Relaxed structures: In2TeMoO8

In In2TeMoO8, every Te atom was replaced by S or Se. Each began in the structure of In2TeMoO8, and the atoms and the lattice relaxed within its symmetry.

In2TeMoO8 (Cmmm), relaxed in SOGGA11 (VASP):
{"group": "Cmmm", "cell": {"a": 6.839, "b": 7.214, "c": 6.394}, "sites": [["In", "4k", 0, 0, 0.2463], ["Mo", "2b", 0, 0.5, 0], ["O", "4g", 0.2168, 0, 0], ["O", "4h", 0.2025, 0, 0.5], ["O", "8n", 0, 0.323, 0.2315], ["Te", "2c", 0, 0.5, 0.5]]}

In2TeMoO8 (Cmmm), relaxed in r2SCAN+D3(BJ) (our DFT code):
{"group": "Cmmm", "cell": {"a": 6.664, "b": 6.84, "c": 6.421}, "sites": [["In", "4k", 0, 0, 0.2473], ["Mo", "2b", 0, 0.5, 0], ["O", "4g", 0.2152, 0, 0], ["O", "4h", 0.2047, 0, 0.5], ["O", "8n", 0, 0.3184, 0.2488], ["Te", "2c", 0, 0.5, 0.5]]}

In2TeMoO8 (Cmmm), relaxed in HSE06 (our DFT code):
{"group": "Cmmm", "cell": {"a": 6.635, "b": 6.852, "c": 6.379}, "sites": [["In", "4k", 0, 0, 0.2481], ["Mo", "2b", 0, 0.5, 0], ["O", "4g", 0.2157, 0, 0], ["O", "4h", 0.2083, 0, 0.5], ["O", "8n", 0, 0.32, 0.2586], ["Te", "2c", 0, 0.5, 0.5]]}

In2TeMoO8 (Cmmm), relaxed in HISS (our DFT code):
{"group": "Cmmm", "cell": {"a": 6.578, "b": 6.791, "c": 6.35}, "sites": [["In", "4k", 0, 0, 0.2491], ["Mo", "2b", 0, 0.5, 0], ["O", "4g", 0.2147, 0, 0], ["O", "4h", 0.211, 0, 0.5], ["O", "8n", 0, 0.3193, 0.2654], ["Te", "2c", 0, 0.5, 0.5]]}

In2SMoO8 (Cmmm), relaxed in PBEsol (our DFT code):
{"group": "Cmmm", "cell": {"a": 6.523, "b": 6.72, "c": 6.075}, "sites": [["In", "4k", 0, 0, 0.2581], ["Mo", "2b", 0, 0.5, 0], ["O", "4g", 0.2119, 0, 0], ["O", "4h", 0.2357, 0, 0.5], ["O", "8n", 0, 0.3284, 0.2743], ["S", "2c", 0, 0.5, 0.5]]}

In2SMoO8 (Cmmm), relaxed in r2SCAN+D3(BJ) (our DFT code):
{"group": "Cmmm", "cell": {"a": 6.482, "b": 6.649, "c": 6.072}, "sites": [["In", "4k", 0, 0, 0.2592], ["Mo", "2b", 0, 0.5, 0], ["O", "4g", 0.2114, 0, 0], ["O", "4h", 0.2379, 0, 0.5], ["O", "8n", 0, 0.3287, 0.2843], ["S", "2c", 0, 0.5, 0.5]]}

In2SMoO8 (Cmmm), relaxed in HSE06 (our DFT code):
{"group": "Cmmm", "cell": {"a": 6.458, "b": 6.653, "c": 6.048}, "sites": [["In", "4k", 0, 0, 0.2599], ["Mo", "2b", 0, 0.5, 0], ["O", "4g", 0.2118, 0, 0], ["O", "4h", 0.2392, 0, 0.5], ["O", "8n", 0, 0.331, 0.2896], ["S", "2c", 0, 0.5, 0.5]]}

In2SeMoO8 (Cmmm), unstable to distortion according to a learned potential, relaxed in PBEsol (our DFT code):
{"group": "Cmmm", "cell": {"a": 6.647, "b": 6.924, "c": 6.29}, "sites": [["In", "4k", 0, 0, 0.2513], ["Mo", "2b", 0, 0.5, 0], ["O", "4g", 0.2127, 0, 0], ["O", "4h", 0.2124, 0, 0.5], ["O", "8n", 0, 0.3201, 0.2361], ["Se", "2c", 0, 0.5, 0.5]]}

In2SeMoO8 (Cmmm), unstable to distortion according to a learned potential, relaxed in SOGGA11 (VASP):
{"group": "Cmmm", "cell": {"a": 6.749, "b": 7.25, "c": 6.235}, "sites": [["In", "4k", 0, 0, 0.2511], ["Mo", "2b", 0, 0.5, 0], ["O", "4g", 0.2139, 0, 0], ["O", "4h", 0.2145, 0, 0.5], ["O", "8n", 0, 0.3263, 0.2342], ["Se", "2c", 0, 0.5, 0.5]]}

In2SeMoO8 (Cmmm), unstable to distortion according to a learned potential, relaxed in r2SCAN+D3(BJ) (our DFT code):
{"group": "Cmmm", "cell": {"a": 6.615, "b": 6.876, "c": 6.288}, "sites": [["In", "4k", 0, 0, 0.2517], ["Mo", "2b", 0, 0.5, 0], ["O", "4g", 0.2128, 0, 0], ["O", "4h", 0.2135, 0, 0.5], ["O", "8n", 0, 0.3196, 0.2396], ["Se", "2c", 0, 0.5, 0.5]]}

In2SeMoO8 (Cmmm), unstable to distortion according to a learned potential, relaxed in HSE06 (our DFT code):
{"group": "Cmmm", "cell": {"a": 6.62, "b": 6.917, "c": 6.233}, "sites": [["In", "4k", 0, 0, 0.2519], ["Mo", "2b", 0, 0.5, 0], ["O", "4g", 0.2141, 0, 0], ["O", "4h", 0.2141, 0, 0.5], ["O", "8n", 0, 0.3222, 0.2411], ["Se", "2c", 0, 0.5, 0.5]]}

In2SeMoO8 (Cmmm), unstable to distortion according to a learned potential, relaxed in HISS (our DFT code):
{"group": "Cmmm", "cell": {"a": 6.496, "b": 6.722, "c": 6.16}, "sites": [["In", "4k", 0, 0, 0.255], ["Mo", "2b", 0, 0.5, 0], ["O", "4g", 0.2127, 0, 0], ["O", "4h", 0.2249, 0, 0.5], ["O", "8n", 0, 0.3253, 0.2759], ["Se", "2c", 0, 0.5, 0.5]]}
